Relaxed structures: Li2MnZrSe4

One point defect at a time was put into Li2MnZrSe4: Zr-on-Li antisite (site 1 of 2); Mn vacancy. The perfect cell has 32 atoms. Its lattice was held, and the atoms relaxed.

Li2MnZrSe4 (P2/m), spin-polarized, not the ground state, relaxed in r2SCAN:
{"group": "P2/m", "cell": {"a": 6.682, "b": 3.851, "c": 6.762, "beta": 109.21}, "sites": [["Li", "1a", 0, 0, 0], ["Li", "1e", 0.5, 0.5, 0], ["Mn", "1f", 0, 0.5, 0.5], ["Se", "2m", 0.2463, 0, 0.7362], ["Se", "2n", 0.2574, 0.5, 0.2539], ["Zr", "1g", 0.5, 0, 0.5]]}

Li2MnZrSe4 (P2/m), spin-polarized, not the ground state, relaxed in PBEsol:
{"group": "P2/m", "cell": {"a": 6.566, "b": 3.756, "c": 6.677, "beta": 109.19}, "sites": [["Li", "1a", 0, 0, 0], ["Li", "1e", 0.5, 0.5, 0], ["Mn", "1f", 0, 0.5, 0.5], ["Se", "2m", 0.2393, 0, 0.7359], ["Se", "2n", 0.2515, 0.5, 0.25], ["Zr", "1g", 0.5, 0, 0.5]]}

A neutral Zr-on-Li antisite (site 1 of 2) in Li2MnZrSe4 (P2/m), 32-atom cell, spin-polarized, not the ground state, relaxed in r2SCAN:
{"group": "C2/m", "cell": {"a": 13.364, "b": 15.405, "c": 7.788, "beta": 124.92}, "sites": [["Li", "2b", 0, 0.5, 0], ["Li", "4g", 0, 0.2611, 0], ["Li", "8j", 0.244, 0.3715, 0.0028], ["Mn", "8j", 0.2465, 0.3735, 0.4954], ["Se", "4i", 0.2448, 0, 0.7323], ["Se", "4i", 0.2495, 0, 0.2517], ["Se", "8j", 0.0003, 0.3746, 0.7419], ["Se", "8j", 0.0038, 0.1255, 0.7597], ["Se", "8j", 0.2453, 0.2503, 0.7376], ["Zr", "2a", 0, 0, 0], ["Zr", "2c", 0, 0, 0.5], ["Zr", "2d", 0, 0.5, 0.5], ["Zr", "4h", 0, 0.242, 0.5]]}

A neutral Zr-on-Li antisite (site 1 of 2) in Li2MnZrSe4 (P2/m), 32-atom cell, spin-polarized, not the ground state, relaxed in PBEsol:
{"group": "C2/m", "cell": {"a": 13.132, "b": 15.022, "c": 7.673, "beta": 124.73}, "sites": [["Li", "2b", 0, 0.5, 0], ["Li", "4g", 0, 0.2593, 0], ["Li", "8j", 0.2435, 0.372, 0.0019], ["Mn", "8j", 0.25, 0.3737, 0.5006], ["Se", "4i", 0.2466, 0, 0.7314], ["Se", "4i", 0.2493, 0, 0.2514], ["Se", "8j", 0.0016, 0.375, 0.2553], ["Se", "8j", 0.0048, 0.1268, 0.7613], ["Se", "8j", 0.2482, 0.251, 0.7391], ["Zr", "2a", 0, 0, 0], ["Zr", "2c", 0, 0, 0.5], ["Zr", "2d", 0, 0.5, 0.5], ["Zr", "4h", 0, 0.2452, 0.5]]}

A neutral Mn vacancy in Li2MnZrSe4 (P2/m), 32-atom cell, spin-polarized, not the ground state, relaxed in r2SCAN:
{"group": "C2/m", "cell": {"a": 13.364, "b": 15.405, "c": 7.788, "beta": 124.92}, "sites": [["Li", "2a", 0, 0, 0], ["Li", "2b", 0, 0.5, 0], ["Li", "4g", 0, 0.2559, 0], ["Li", "8j", 0.2481, 0.3776, 0.9929], ["Mn", "2c", 0, 0, 0.5], ["Mn", "4h", 0, 0.2499, 0.5], ["Se", "4i", 0.2419, 0.5, 0.2496], ["Se", "4i", 0.2421, 0, 0.2524], ["Se", "8j", 0.0001, 0.367, 0.7425], ["Se", "8j", 0.0054, 0.1218, 0.2824], ["Se", "8j", 0.2475, 0.249, 0.2541], ["Zr", "8j", 0.2338, 0.3758, 0.4897]]}

A neutral Mn vacancy in Li2MnZrSe4 (P2/m), 32-atom cell, spin-polarized, not the ground state, relaxed in PBEsol:
{"group": "C2/m", "cell": {"a": 13.132, "b": 15.022, "c": 7.673, "beta": 124.73}, "sites": [["Li", "2a", 0, 0, 0], ["Li", "2b", 0, 0.5, 0], ["Li", "4g", 0, 0.2521, 0], ["Li", "8j", 0.25, 0.1228, 0.0043], ["Mn", "2c", 0, 0, 0.5], ["Mn", "4h", 0, 0.2522, 0.5], ["Se", "4i", 0.2431, 0, 0.2482], ["Se", "4i", 0.2464, 0.5, 0.2504], ["Se", "8j", 0.0024, 0.3679, 0.7446], ["Se", "8j", 0.0042, 0.1236, 0.2813], ["Se", "8j", 0.2494, 0.2501, 0.7475], ["Zr", "8j", 0.235, 0.3756, 0.4911]]}
